Relaxed structures from a DFT study of Sb on Te's site in As2Te3 (C2/m)

They can include metastable forms and reference structures, such as a clean host or a free molecule. Learned potentials proposed many of the starting structures, and made any amorphous part.

A periodic cell (As20SbTe29, charge -1), relaxed in r2SCAN+rVV10 with forces of up to 0.21 eV/Å left:
50
Lattice="-0.8559 0 9.9521 7.3066 -10.0542 0.0239 7.3066 10.0542 0.0239" pbc="T T T"
Te 5.416 -5.999 0.394
Te 5.327 -1.979 0.369
Te 12.77 0.001 0.419
Te 5.327 1.979 0.367
Te 5.42 6.002 0.391
As 2.734 -1.929 1.273
As 2.734 1.93 1.279
As 10.224 0 1.412
As 10.219 -4.02 1.483
As 10.215 4.021 1.486
Te 7.444 -8.033 2.736
Te 7.488 -0.002 2.735
Te 7.474 4.011 2.749
Te 7.445 8.035 2.734
Te 7.482 -4.009 2.753
Te 3.622 -0.004 3.339
Te 3.678 -4.051 3.447
Te 10.979 -1.996 3.429
Te 10.979 1.996 3.427
Te 3.684 4.053 3.449
As 8.516 -6.019 4.219
As 8.496 -2.003 4.227
As 1.159 -0.001 4.172
As 8.492 2.004 4.221
As 8.512 6.015 4.219
As 5.229 -5.98 5.736
As 5.225 5.984 5.733
As 5.29 -1.962 5.753
As 12.668 0.001 5.84
As 5.293 1.964 5.753
Te 2.793 -2.007 6.574
Te 10.184 0.001 6.638
Te 2.796 2.01 6.578
Te 10.096 -4 6.657
Te 10.098 4.002 6.658
Te 6.271 -3.995 7.217
Te 6.342 -0.001 7.235
Te 6.27 3.997 7.212
Te 6.324 -7.997 7.255
Te 6.323 7.998 7.253
As 3.491 0.001 8.496
As 3.601 -3.965 8.592
As 10.938 -2.036 8.604
As 10.937 2.04 8.604
As 3.602 3.97 8.593
Sb 0.98 0.003 9.549
Te 8.364 -6.024 9.637
Te 8.403 -2.022 9.632
Te 8.404 2.021 9.631
Te 8.362 6.025 9.635

A periodic cell (As20SbTe29, charge +1), relaxed in r2SCAN+rVV10 with forces of up to 0.12 eV/Å left:
50
Lattice="-0.8559 0 9.9521 7.3066 -10.0542 0.0239 7.3066 10.0542 0.0239" pbc="T T T"
Te 5.277 -6.068 0.282
Te 12.646 0.098 0.343
Te 5.372 -2.054 0.385
Te 5.519 1.98 0.447
Te 5.421 6.084 0.418
As 10.101 0.022 1.333
As 10.052 3.956 1.348
As 2.892 -2.155 1.461
As 10.24 -3.918 1.555
As 3.054 1.862 1.676
Te 7.593 -8.042 2.82
Te 7.455 -4.051 2.781
Te 7.384 -0.019 2.759
Te 7.353 4.042 2.767
Te 7.394 8.064 2.809
Te 3.552 -3.973 3.3
Te 10.884 -2.02 3.341
Te 10.867 2.039 3.291
Te 3.683 -0.058 3.516
Te 3.718 4.127 3.578
As 8.415 2.002 4.236
As 8.519 -5.962 4.315
As 8.397 -1.99 4.262
As 1.15 -0.06 4.292
As 8.372 6.007 4.268
As 5.24 -5.97 5.693
As 12.575 -0.042 5.725
As 5.616 1.977 5.801
As 5.283 5.977 5.796
As 5.373 -1.995 5.869
Te 10.061 -0.036 6.447
Te 3.097 2.029 6.543
Te 10.05 4.085 6.469
Te 2.84 -1.919 6.61
Te 10.117 -4.058 6.708
Te 6.243 -8.051 7.12
Te 6.251 -4.065 7.311
Te 6.485 -0.053 7.324
Te 6.436 4.062 7.305
Te 6.271 8.058 7.261
As 3.534 0.131 8.543
As 10.865 1.993 8.547
As 3.519 -3.971 8.551
As 10.878 -2.114 8.571
As 3.661 3.878 8.621
Te 8.348 -6.481 9.448
Sb 0.982 0.643 9.475
Te 8.306 1.998 9.53
Te 8.35 -2.112 9.618
Te 8.294 6.145 9.584

A periodic cell (As20SbTe29, charge -1), relaxed in r2SCAN+rVV10:
50
Lattice="-0.8559 0 9.9521 7.3066 -10.0542 0.0239 7.3066 10.0542 0.0239" pbc="T T T"
Te 5.37 -6.02 0.341
Te 5.373 6.023 0.347
Te 5.412 -2.003 0.382
Te 12.708 0 0.391
Te 5.407 1.993 0.379
As 10.13 4.058 1.349
As 10.138 -4.06 1.361
As 10.184 0.003 1.437
As 2.981 -1.886 1.579
As 2.97 1.891 1.568
Te 7.474 -4.032 2.742
Te 7.466 4.033 2.735
Te 7.493 -8.058 2.756
Te 7.493 -0.008 2.758
Te 7.495 8.057 2.753
Te 3.661 -4.044 3.392
Te 10.971 -2.015 3.384
Te 10.964 2.009 3.383
Te 3.661 4.034 3.396
Sb 3.72 -0.001 3.452
As 8.477 -6.047 4.216
As 8.51 -2.031 4.231
As 8.5 2.025 4.221
As 8.477 6.043 4.213
As 1.179 -0.002 4.257
As 5.23 -1.999 5.718
As 5.242 2.015 5.731
As 5.296 -6.021 5.772
As 12.61 0.001 5.804
As 5.286 6.019 5.773
Te 10.112 -4.018 6.593
Te 2.761 -1.999 6.581
Te 10.121 -0.003 6.601
Te 2.768 1.997 6.585
Te 10.12 4.012 6.591
Te 6.289 -4 7.216
Te 6.274 0 7.167
Te 6.299 4.005 7.228
Te 6.306 -8.04 7.273
Te 6.303 8.036 7.268
As 3.532 -4.001 8.587
As 10.884 -2.007 8.58
As 3.555 -0.002 8.588
As 10.885 2.009 8.579
As 3.533 4.005 8.598
Te 8.331 -6.027 9.599
Te 8.358 -2.009 9.609
Te 8.356 1.998 9.605
Te 8.331 6.023 9.596
Te 1.067 0.001 9.656

A periodic cell (As20SbTe29, charge +1), relaxed in r2SCAN+rVV10:
50
Lattice="-0.8559 0 9.9521 7.3066 -10.0542 0.0239 7.3066 10.0542 0.0239" pbc="T T T"
Te 12.672 0.062 0.312
Te 5.463 6.038 0.348
Te 5.261 -5.995 0.366
Te 5.377 1.93 0.374
Te 5.373 -2.008 0.556
As 2.785 2.058 1.203
As 10.157 0.036 1.431
As 10.293 -4.007 1.491
As 9.999 4.073 1.455
As 2.919 -1.874 1.665
Te 7.345 -8.012 2.581
Te 7.296 8.048 2.587
Te 7.492 -4.036 2.711
Te 7.387 3.959 2.749
Te 7.499 -0.026 2.84
Te 3.454 -4.067 3.359
Te 11.022 -2.029 3.414
Te 10.957 2.056 3.364
Te 3.603 3.852 3.422
Sb 3.4 -0.067 3.836
As 8.403 -6.077 4.166
As 8.529 -2.058 4.246
As 0.724 0.042 4.157
As 8.247 6.068 4.161
As 8.515 2.01 4.29
As 5.299 6.022 5.707
As 5.345 -6.014 5.82
As 5.718 -2.011 5.809
As 12.559 0.038 5.761
As 5.523 1.978 5.857
Te 3.075 -1.907 6.083
Te 10.137 -4.11 6.624
Te 10.076 -0.04 6.6
Te 3.003 1.977 6.589
Te 10.141 4.096 6.551
Te 6.296 8.051 7.155
Te 6.258 -8.049 7.295
Te 6.394 4.076 7.275
Te 6.399 -4.043 7.377
Te 6.5 -0.007 7.439
As 10.765 2.044 8.501
As 3.697 4.04 8.496
As 10.918 -1.993 8.576
As 3.63 0.02 8.552
As 3.536 -3.999 8.789
Te 1.091 -0.051 9.526
Te 8.441 -6.019 9.567
Te 8.274 1.955 9.625
Te 8.306 6.064 9.645
Te 8.407 -2.086 9.694

A periodic cell (As20SbTe29, charge -1), relaxed in r2SCAN+rVV10:
50
Lattice="-0.8559 0 9.9521 7.3066 -10.0542 0.0239 7.3066 10.0542 0.0239" pbc="T T T"
Te 5.379 -6.012 0.363
Te 5.401 -2.012 0.379
Te 12.651 -0.003 0.388
Te 5.4 2.011 0.38
Te 5.377 6.009 0.361
As 2.819 -1.913 1.316
As 2.816 1.91 1.31
As 10.11 -0.002 1.385
As 10.185 -4.1 1.481
As 10.187 4.097 1.483
Te 7.408 -8.045 2.742
Te 7.414 -0.001 2.717
Te 7.41 8.041 2.745
Te 7.475 -4.075 2.778
Te 7.479 4.073 2.779
Te 3.656 -3.992 3.365
Te 10.914 -2.019 3.403
Te 3.576 0.001 3.368
Te 10.915 2.016 3.402
Te 3.651 3.987 3.362
As 8.499 -6.095 4.247
As 8.431 -2.01 4.213
As 1.086 -0.002 4.185
As 8.432 2.005 4.214
As 8.504 6.09 4.249
As 5.28 -6.036 5.756
As 12.488 0 5.779
As 5.282 6.035 5.757
As 5.49 -1.987 5.853
As 5.492 1.987 5.854
Te 2.953 -1.987 6.518
Te 2.956 1.984 6.516
Te 10.107 -4.035 6.61
Te 10.008 -0.001 6.641
Te 10.106 4.032 6.612
Te 6.24 -8.066 7.231
Te 6.241 8.063 7.232
Te 6.323 -4.067 7.288
Te 6.323 4.065 7.29
Sb 6.451 -0.003 7.476
As 3.552 -3.993 8.503
As 3.552 3.988 8.501
As 10.836 -2.026 8.612
As 3.889 -0.001 8.57
As 10.838 2.023 8.614
Te 1.061 -0.005 9.53
Te 8.352 -6.069 9.583
Te 8.312 -2.046 9.649
Te 8.353 6.065 9.587
Te 8.314 2.043 9.651

A periodic cell (As20SbTe29, charge +1), relaxed in r2SCAN+rVV10:
50
Lattice="-0.8559 0 9.9521 7.3066 -10.0542 0.0239 7.3066 10.0542 0.0239" pbc="T T T"
Te 5.386 -6.022 0.354
Te 5.37 -1.975 0.405
Te 12.557 0 0.389
Te 5.37 1.976 0.405
Te 5.385 6.021 0.356
As 10.154 -4.04 1.401
As 2.863 -2.025 1.438
As 10.126 -0.002 1.409
As 2.862 2.025 1.438
As 10.156 4.036 1.4
Te 7.437 -8.059 2.688
Te 7.437 8.058 2.689
Te 7.5 -4.025 2.794
Te 7.506 4.023 2.794
Te 3.637 -4.04 3.33
Te 11.04 -2.041 3.347
Te 11.045 2.038 3.347
Te 3.633 4.037 3.331
Te 3.571 -0.001 3.426
Te 7.312 0 3.558
As 8.45 -6.089 4.196
As 1.094 -0.002 4.198
As 8.454 6.087 4.197
As 8.723 2.28 4.45
As 8.717 -2.282 4.45
As 5.185 -2.182 5.654
As 5.194 2.181 5.656
As 5.316 -6.043 5.815
As 12.68 0 5.784
As 5.317 6.039 5.817
Sb 6.659 -0.002 6.408
Te 10.192 0 6.528
Te 10.102 -4.073 6.602
Te 2.763 -2.016 6.588
Te 2.769 2.015 6.584
Te 10.101 4.072 6.602
Te 6.304 -8.038 7.302
Te 6.27 -4.019 7.287
Te 6.276 4.018 7.291
Te 6.301 8.035 7.303
As 3.504 0.001 8.545
As 3.59 -3.955 8.632
As 10.827 -2.047 8.554
As 10.826 2.044 8.553
As 3.59 3.954 8.63
Te 8.343 -6.052 9.624
Te 8.324 -2.004 9.58
Te 1.091 -0.001 9.589
Te 8.324 2.002 9.579
Te 8.344 6.049 9.627

A periodic cell (As20SbTe29, charge +1), relaxed in r2SCAN+rVV10:
50
Lattice="-0.8559 0 9.9521 7.3066 -10.0542 0.0239 7.3066 10.0542 0.0239" pbc="T T T"
Te 12.698 0.001 0.32
Te 5.378 5.983 0.291
Te 5.41 -6.065 0.355
Te 5.3 -2.024 0.399
Te 5.461 1.996 0.358
As 2.691 -1.901 1.097
As 2.947 2.001 1.332
As 10.174 4.014 1.29
As 10.173 -4.05 1.44
As 10.192 0.016 1.467
Te 7.205 8.027 2.546
Te 7.447 -8.122 2.738
Te 7.411 4.022 2.689
Te 7.483 -4.083 2.763
Te 7.486 -0.01 2.763
Te 3.662 3.924 3.349
Te 10.961 -2.044 3.4
Te 10.945 2.036 3.363
Te 3.465 -3.63 3.468
Sb 3.477 -0.577 3.464
As 8.199 6.13 4.118
As 8.494 -6.116 4.231
As 8.46 -2.047 4.237
As 0.904 -0.178 4.168
As 8.48 2.032 4.215
As 12.516 -0.025 5.741
As 5.35 1.959 5.695
As 5.185 6.014 5.698
As 5.409 -6.009 5.756
As 5.401 -2.046 5.835
Te 2.865 1.86 6.43
Te 10.231 4.077 6.48
Te 10.024 -4.094 6.642
Te 2.889 -2.03 6.643
Te 10.044 0.003 6.639
Te 6.272 -8.092 7.211
Te 6.262 4.019 7.168
Te 6.206 8.014 7.183
Te 6.339 0.007 7.299
Te 6.359 -4.044 7.367
As 3.609 -4.018 8.527
As 3.624 -0.022 8.458
As 10.926 2.002 8.522
As 3.628 4.02 8.527
As 10.852 -2.018 8.578
Te 1.046 0.074 9.388
Te 8.334 5.898 9.393
Te 8.389 2.043 9.644
Te 8.404 -6.132 9.66
Te 8.334 -2.038 9.679

A periodic cell (As20SbTe29, charge -1), relaxed in r2SCAN+rVV10:
50
Lattice="-0.8559 0 9.9521 7.3066 -10.0542 0.0239 7.3066 10.0542 0.0239" pbc="T T T"
Te 5.461 -2.014 0.315
Te 5.429 2.004 0.283
Te 5.369 -6.08 0.397
Te 5.383 6.064 0.364
Te 12.641 -0.009 0.454
As 10.13 4.04 1.315
As 10.166 -3.985 1.383
As 10.112 0.016 1.44
As 2.933 2.092 1.355
As 3.011 -2.041 1.481
Te 7.422 -4.083 2.722
Te 7.349 -0.013 2.7
Te 7.374 4.071 2.66
Te 7.544 8.089 2.823
Te 7.571 -8.118 2.86
Te 3.634 -4.108 3.416
Te 10.846 -1.983 3.411
Te 10.806 1.987 3.421
Te 3.693 4.076 3.417
Sb 3.806 0.02 3.467
As 8.371 -2.053 4.2
As 8.331 2.049 4.162
As 8.427 6.012 4.217
As 8.501 -6.04 4.258
As 1.288 -0.019 4.39
As 4.862 -1.741 5.289
As 4.958 1.924 5.458
As 5.398 -6.072 5.847
As 5.221 6.062 5.765
As 12.668 -0.011 5.87
Te 10.037 -3.993 6.65
Te 2.635 -2.047 6.626
Te 10.153 -0.002 6.607
Te 2.614 2.012 6.62
Te 10.174 3.978 6.613
Te 6.12 0 6.91
Te 6.172 4.01 7.103
Te 6.282 -4.04 7.187
Te 6.256 8.023 7.348
Te 6.303 -8.11 7.397
As 3.716 -4.02 8.499
As 3.552 -0.014 8.499
As 3.64 4.039 8.522
As 10.852 -1.971 8.587
As 10.881 1.999 8.595
Te 8.311 -2.013 9.594
Te 8.322 1.996 9.552
Te 8.423 6.055 9.626
Te 8.378 -6.046 9.664
Te 1.093 -0.025 9.7

A periodic cell (As40SbTe59, charge -1), relaxed in r2SCAN+rVV10:
100
Lattice="-14.6132 0 -0.0479 -6.4507 10.0542 -9.9761 -6.4507 -10.0542 -9.9761" pbc="T T T"
Te -14.779 0.004 -19.613
As -17.321 0.005 -18.526
Te -19.919 0 -17.073
Te -12.633 -2.009 -17.034
Te -12.631 2.011 -17.032
Te -16.39 -2.017 -16.6
Sb -23.726 0 -16.573
Te -16.39 2.018 -16.601
As -11.57 -4.024 -15.554
As -18.827 -2.013 -15.551
As -18.828 2.017 -15.555
As -11.562 4.024 -15.551
As -11.593 0.001 -15.451
As -22.449 -2.004 -14.463
As -22.443 1.995 -14.46
As -15.089 -4.044 -14.362
As -15.082 -0.007 -14.364
As -15.082 4.033 -14.358
Te -17.539 -4.031 -13.364
Te -10.262 -2.015 -13.353
Te -17.537 -0.003 -13.373
Te -10.258 2.011 -13.352
Te -17.535 4.025 -13.363
Te -10.22 -6.04 -13.314
Te -10.216 6.037 -13.313
Te -21.347 -0.006 -12.953
Te -21.314 -4.018 -12.893
Te -21.311 4.01 -12.892
Te -14.009 -6.05 -12.841
Te -14.021 -2.024 -12.84
Te -14.018 2.013 -12.841
Te -14.005 6.041 -12.836
As -9.306 -8.051 -11.38
As -16.688 -6.064 -11.366
As -9.302 -4.037 -11.386
As -16.63 -2.028 -11.401
As -9.323 -0.005 -11.408
As -16.627 2.017 -11.4
As -9.3 4.03 -11.382
As -16.688 6.053 -11.369
As -9.308 8.047 -11.377
Te -11.842 -8.046 -10.291
Te -19.202 -6.005 -10.343
Te -11.851 -4.029 -10.304
Te -19.171 -1.988 -10.326
Te -11.858 -0.003 -10.316
Te -19.171 1.979 -10.326
Te -11.849 4.024 -10.302
Te -19.2 5.999 -10.346
Te -11.843 8.043 -10.291
Te -15.685 -4.027 -9.67
Te -8.352 -1.996 -9.658
Te -15.654 0 -9.673
Te -8.353 1.997 -9.657
Te -15.686 4.025 -9.67
Te -15.656 -8.046 -9.628
Te -8.342 -6.016 -9.646
Te -8.342 6.021 -9.644
Te -15.657 8.044 -9.627
As -10.879 -6.024 -8.561
As -18.25 -4.041 -8.646
As -10.884 -2.006 -8.575
As -18.179 -0.003 -8.572
As -10.884 2.007 -8.575
As -18.253 4.037 -8.648
As -10.881 6.031 -8.56
As -18.119 -8.136 -8.421
As -18.121 8.136 -8.422
Te -13.482 -6.029 -7.099
Te -6.205 -4.014 -7.089
Te -13.503 -2.015 -7.12
Te -6.188 -0.001 -7.089
Te -13.503 2.016 -7.122
Te -6.209 4.014 -7.094
Te -13.484 6.033 -7.099
Te -17.272 -6.01 -6.64
Te -9.962 -4.009 -6.619
Te -17.275 -2.016 -6.632
Te -9.979 -0.001 -6.625
Te -17.279 2.013 -6.634
Te -9.965 4.009 -6.618
Te -17.279 6.008 -6.638
As -12.405 -4.013 -5.592
As -5.106 -2.012 -5.578
As -12.427 0.003 -5.617
As -5.11 2.014 -5.581
As -12.408 4.018 -5.592
As -15.925 -4.025 -4.396
As -8.647 -2.01 -4.352
As -15.972 -0.005 -4.442
As -8.652 1.999 -4.353
As -15.93 4.018 -4.399
Te -11.105 -2.002 -3.35
Te -3.786 0 -3.329
Te -11.11 1.996 -3.349
Te -14.86 -1.998 -2.899
Te -14.861 1.994 -2.905
Te -7.558 -0.003 -2.849
As -10.206 -0.006 -1.364
Te -12.703 -0.002 -0.261

A periodic cell (As40SbTe59, charge +1), relaxed in r2SCAN+rVV10:
100
Lattice="-14.6132 0 -0.0479 -6.4507 10.0542 -9.9761 -6.4507 -10.0542 -9.9761" pbc="T T T"
Te -14.868 0.048 -19.653
As -17.405 -0.01 -18.547
Te -12.787 -2.032 -17.17
Te -12.789 2.131 -17.194
Te -20.008 -0.004 -17.081
Te -16.455 -2.003 -16.602
Te -16.465 2.016 -16.614
Sb -24.055 -0.121 -16.249
As -11.609 -3.992 -15.594
As -18.919 -2.009 -15.608
As -12.069 0.085 -15.65
As -11.615 4.024 -15.557
As -18.898 2.001 -15.549
As -22.451 1.973 -14.386
As -15.092 -4.024 -14.349
As -21.982 -2.052 -14.321
As -15.084 -0.008 -14.316
As -15.131 4.017 -14.342
Te -9.989 -1.825 -13.83
Te -10.285 -5.967 -13.368
Te -17.539 -4.049 -13.309
Te -17.549 -0.049 -13.335
Te -10.261 1.987 -13.254
Te -17.584 4.006 -13.332
Te -10.28 6.003 -13.304
Te -21.351 4.01 -12.872
Te -14.03 -6.046 -12.847
Te -21.268 -4.104 -12.772
Te -13.986 -2.02 -12.843
Te -21.235 0.02 -12.8
Te -14.048 2.019 -12.81
Te -14.057 6.025 -12.839
As -9.433 -8.065 -11.418
As -16.587 -6.024 -11.423
As -16.606 -1.997 -11.367
As -16.677 2.015 -11.391
As -9.361 4.005 -11.394
As -16.723 6.043 -11.372
As -9.359 8.011 -11.38
As -9.357 -4.028 -11.27
As -9.315 0.046 -11.33
Te -19.25 6.007 -10.359
Te -11.939 -8.053 -10.287
Te -19.149 -6.046 -10.301
Te -11.897 -4.005 -10.276
Te -19.145 -2.065 -10.279
Te -11.861 -0.026 -10.304
Te -19.21 1.957 -10.324
Te -11.893 4.011 -10.293
Te -11.901 8.027 -10.295
Te -8.437 -5.983 -9.679
Te -15.674 0.012 -9.651
Te -15.727 4.031 -9.67
Te -15.705 -8.078 -9.638
Te -15.634 -4.03 -9.647
Te -8.373 -2.019 -9.568
Te -8.386 1.984 -9.632
Te -8.382 6.037 -9.646
Te -15.72 8.06 -9.617
As -18.268 -8.018 -8.686
As -18.217 0.041 -8.57
As -18.28 4.079 -8.628
As -10.909 6.032 -8.564
As -10.992 -6.044 -8.516
As -18.146 -3.995 -8.535
As -10.922 -1.998 -8.525
As -10.947 2.025 -8.543
As -18.2 8.117 -8.44
Te -13.531 -6.044 -7.075
Te -6.198 -4.016 -7.078
Te -13.528 -2.004 -7.078
Te -6.207 0.007 -7.061
Te -13.519 2.017 -7.1
Te -6.238 4.016 -7.078
Te -13.522 6.011 -7.124
Te -17.332 6.015 -6.741
Te -17.305 -6.112 -6.574
Te -10.02 -4.036 -6.595
Te -17.292 -2.016 -6.612
Te -10.004 -0.003 -6.6
Te -17.3 2.033 -6.641
Te -9.987 4.009 -6.641
As -5.135 -2.002 -5.56
As -12.445 0.007 -5.567
As -12.427 4.023 -5.59
As -12.446 -4.002 -5.546
As -5.12 2.032 -5.547
As -15.997 -4.052 -4.42
As -8.695 -2.035 -4.373
As -16.014 0.001 -4.431
As -8.673 1.97 -4.389
As -15.98 4.021 -4.401
Te -11.153 -2.015 -3.36
Te -11.109 2.013 -3.363
Te -3.844 -0.006 -3.347
Te -14.927 -2.017 -2.916
Te -7.601 -0.032 -2.864
Te -14.939 2.008 -2.908
As -10.22 -0.02 -1.396
Te -12.758 -0.003 -0.347

A periodic cell (As40SbTe59, charge +1), relaxed in r2SCAN+rVV10:
100
Lattice="-14.6132 0 -0.0479 -6.4507 10.0542 -9.9761 -6.4507 -10.0542 -9.9761" pbc="T T T"
Te -14.844 -0.018 -19.729
As -17.377 -0.012 -18.605
Te -12.846 -2.019 -17.22
Te -19.983 -0.012 -17.159
Te -12.629 1.913 -17.104
Te -16.472 -2.022 -16.622
Sb -23.803 -0.544 -16.631
Te -16.424 1.948 -16.635
As -11.726 -3.906 -15.67
As -18.944 -2.011 -15.658
As -11.717 -0.146 -15.614
As -18.87 1.988 -15.613
As -11.518 3.923 -15.569
As -15.081 3.983 -14.468
As -15.113 -4.001 -14.389
As -15.11 -0.041 -14.394
As -22.384 1.904 -14.393
As -22.263 -1.979 -14.201
Te -17.525 3.952 -13.456
Te -10.223 1.877 -13.374
Te -10.266 5.976 -13.416
Te -10.215 -5.927 -13.343
Te -17.538 -4.01 -13.292
Te -17.535 -0.042 -13.308
Te -10.12 -2.011 -13.187
Te -21.333 3.972 -12.963
Te -14.006 -6.014 -12.899
Te -14 -2.02 -12.874
Te -14.016 1.982 -12.901
Te -14.036 6.02 -12.943
Te -21.239 -4.077 -12.724
Te -21.251 0.038 -12.736
As -16.663 6.015 -11.552
As -16.543 1.972 -11.454
As -9.371 8.038 -11.474
As -9.342 -8.005 -11.423
As -16.544 -5.993 -11.438
As -16.573 -2.017 -11.38
As -9.336 3.97 -11.426
As -9.258 -4.01 -11.311
As -9.278 -0.027 -11.317
Te -19.246 5.918 -10.604
Te -11.909 8.034 -10.37
Te -11.866 -8.033 -10.338
Te -19.108 -6.069 -10.3
Te -11.821 -4.027 -10.284
Te -19.111 -2.019 -10.263
Te -11.826 -0.015 -10.288
Te -19.113 2.031 -10.306
Te -11.868 3.993 -10.347
Te -15.661 4.076 -9.761
Te -8.399 6.028 -9.755
Te -15.79 8.046 -9.784
Te -15.629 -8.097 -9.737
Te -15.591 -4.042 -9.661
Te -15.596 0.024 -9.67
Te -8.322 -6.111 -9.618
Te -8.304 -2.015 -9.57
Te -8.331 2.076 -9.612
As -18.386 8.16 -8.94
As -18.211 4.077 -8.777
As -18.166 -8.071 -8.711
As -10.872 -6.061 -8.573
As -18.131 -4.033 -8.556
As -10.872 2.03 -8.571
As -10.932 6.035 -8.646
As -10.876 -2.016 -8.549
As -18.123 0.039 -8.539
Te -13.545 6.04 -7.189
Te -13.481 -6.056 -7.13
Te -6.128 -4.079 -7.081
Te -13.464 -2.012 -7.111
Te -6.13 0.043 -7.07
Te -13.502 2.03 -7.15
Te -6.206 4.087 -7.135
Te -17.238 -6.172 -6.676
Te -17.234 -2.022 -6.655
Te -17.241 2.126 -6.67
Te -9.94 -4.054 -6.641
Te -9.952 0.03 -6.641
Te -9.999 4.066 -6.645
Te -17.359 6.48 -6.629
As -12.458 4.048 -5.657
As -12.381 -4.043 -5.596
As -5.058 -2.019 -5.554
As -12.4 0.027 -5.614
As -5.065 2.093 -5.586
As -15.978 -4.062 -4.492
As -8.646 -2.024 -4.497
As -15.999 0.036 -4.511
As -8.634 2.04 -4.482
As -15.919 4.112 -4.385
Te -11.102 -2.009 -3.485
Te -3.827 0.039 -3.431
Te -11.07 2.071 -3.447
Te -14.922 -2.018 -2.995
Te -7.586 -0.001 -2.957
Te -14.895 2.036 -2.988
As -10.163 0.054 -1.579
Te -12.769 0.099 -0.594

A periodic cell (As20SbTe29, charge +1), relaxed in HSE06:
50
Lattice="-0.8559 0 9.9521 7.3066 -10.0542 0.0239 7.3066 10.0542 0.0239" pbc="T T T"
Te 5.228 -5.995 0.333
Te 12.655 0.065 0.306
Te 5.447 6.045 0.335
Te 5.359 1.934 0.364
Te 5.341 -2.033 0.561
As 2.791 2.099 1.208
As 10.168 0.061 1.415
As 9.985 4.073 1.437
As 10.303 -3.968 1.49
As 2.932 -1.884 1.694
Te 7.377 -8.014 2.595
Te 7.33 8.034 2.625
Te 7.528 -4.033 2.698
Te 7.413 3.965 2.748
Te 7.513 -0.03 2.815
Te 3.484 -4.098 3.322
Te 10.95 2.031 3.345
Te 11.024 -2.035 3.405
Te 3.615 3.861 3.419
Sb 3.405 -0.077 3.808
As 8.438 -6.076 4.151
As 8.541 -2.051 4.219
As 0.753 0.036 4.162
As 8.308 6.057 4.159
As 8.523 2.003 4.259
As 5.3 6.021 5.733
As 5.334 -6.014 5.844
As 5.721 -2.009 5.799
As 12.554 0.029 5.786
As 5.471 1.979 5.866
Te 3.1 -1.909 6.024
Te 10.147 4.065 6.543
Te 10.153 -4.108 6.637
Te 10.079 -0.055 6.609
Te 2.972 1.963 6.623
Te 6.284 8.054 7.173
Te 6.236 -8.063 7.312
Te 6.364 4.063 7.276
Te 6.372 -4.04 7.376
Te 6.472 0.001 7.414
As 10.752 2.039 8.489
As 3.671 4.08 8.494
As 10.913 -1.975 8.589
As 3.604 0.057 8.596
As 3.497 -3.985 8.815
Te 8.449 -6.003 9.572
Te 1.102 -0.028 9.58
Te 8.287 1.934 9.618
Te 8.431 -2.087 9.698
Te 8.284 6.031 9.661

A periodic cell (As20SbTe29, charge -1), relaxed in HSE06:
50
Lattice="-0.8559 0 9.9521 7.3066 -10.0542 0.0239 7.3066 10.0542 0.0239" pbc="T T T"
Te 5.335 -6.011 0.323
Te 5.337 6.013 0.329
Te 5.384 -1.995 0.351
Te 12.693 -0.001 0.366
Te 5.382 1.992 0.354
As 10.129 -4.053 1.34
As 10.125 4.053 1.331
As 10.221 0.002 1.45
As 3.006 -1.879 1.59
As 2.998 1.876 1.586
Te 7.49 -4.034 2.737
Te 7.513 -0.003 2.728
Te 7.487 4.032 2.73
Te 7.523 -8.069 2.773
Te 7.522 8.066 2.772
Te 3.661 -4.032 3.378
Te 10.975 -2.013 3.371
Sb 3.699 0 3.428
Te 10.969 2.008 3.373
Te 3.663 4.025 3.381
As 8.499 -6.046 4.207
As 8.525 -2.021 4.194
As 8.518 2.019 4.188
As 8.497 6.04 4.203
As 1.179 -0.003 4.29
As 5.22 -2.016 5.748
As 5.293 -6.023 5.793
As 12.604 0.001 5.815
As 5.226 2.019 5.754
As 5.291 6.022 5.796
Te 10.13 -4.006 6.59
Te 2.755 -1.998 6.579
Te 10.135 -0.001 6.607
Te 2.76 1.998 6.583
Te 10.133 4.004 6.588
Te 6.275 -3.996 7.232
Te 6.249 -0.002 7.184
Te 6.277 3.997 7.24
Te 6.282 -8.045 7.277
Te 6.28 8.044 7.276
As 3.506 -4.004 8.594
As 10.867 -2.012 8.576
As 3.526 0.003 8.577
As 10.871 2.014 8.575
As 3.507 4.006 8.603
Te 8.345 -6.002 9.611
Te 8.382 -1.99 9.632
Te 8.383 1.984 9.627
Te 8.341 5.997 9.603
Te 1.095 -0.003 9.692

A periodic cell (As20SbTe29, charge +1), relaxed in DD-RSH-CAM:
50
Lattice="-0.8559 0 9.9521 7.3066 -10.0542 0.0239 7.3066 10.0542 0.0239" pbc="T T T"
Te 12.664 0.06 0.307
Te 5.466 6.04 0.344
Te 5.254 -6 0.359
Te 5.38 1.924 0.358
Te 5.367 -2.014 0.557
As 2.785 2.062 1.202
As 10.158 0.036 1.425
As 9.992 4.08 1.449
As 10.295 -4 1.485
As 2.915 -1.878 1.662
Te 7.354 -8.018 2.589
Te 7.308 8.047 2.584
Te 7.513 -4.019 2.694
Te 7.402 3.962 2.745
Te 7.516 -0.032 2.823
Te 3.476 -4.056 3.348
Te 10.959 2.051 3.346
Te 11.03 -2.029 3.405
Te 3.604 3.853 3.418
Sb 3.393 -0.064 3.831
As 8.41 -6.073 4.147
As 8.273 6.072 4.147
As 0.731 0.03 4.16
As 8.539 -2.053 4.252
As 8.522 2.007 4.275
As 5.293 6.027 5.718
As 5.343 -6.012 5.84
As 5.723 -2.008 5.808
As 12.553 0.034 5.753
As 5.509 1.975 5.867
Te 3.099 -1.9 6.074
Te 10.135 -4.108 6.635
Te 10.066 -0.044 6.607
Te 2.991 1.959 6.607
Te 10.147 4.086 6.556
Te 6.276 8.062 7.171
Te 6.237 -8.065 7.309
Te 6.367 4.078 7.282
Te 6.393 -4.042 7.375
Te 6.483 -0.009 7.437
As 10.766 2.038 8.506
As 3.698 4.043 8.502
As 10.92 -1.994 8.579
As 3.621 0.021 8.571
As 3.521 -3.997 8.799
Te 1.086 -0.041 9.542
Te 8.45 -6.012 9.566
Te 8.276 1.95 9.627
Te 8.419 -2.087 9.697
Te 8.279 6.064 9.654
